Relaxed structures: Ni2GeSi

In Ni2GeSi, every Ni atom was replaced by Ru, Pd or Pt. Each began in the structure of Ni2GeSi, and the atoms and the lattice relaxed within its symmetry.

Ru2GeSi (P4/mmm), relaxed in PBE:
{"group": "P4/mmm", "cell": {"a": 4.227, "c": 2.986}, "sites": [["Ge", "1d", 0.5, 0.5, 0.5], ["Ru", "2f", 0, 0.5, 0], ["Si", "1b", 0, 0, 0.5]]}

Pt2GeSi (Pmm2), held on the lattice of Ni2GeSi, relaxed in PBE:
{"group": "Pmm2", "cell": {"a": 2.567, "b": 3.599, "c": 5.972}, "sites": [["Ge", "1d", 0.5, 0.5, 0.135], ["Pt", "1a", 0, 0, 0.9564], ["Pt", "1b", 0, 0.5, 0.487], ["Si", "1c", 0.5, 0, 0.6246]]}
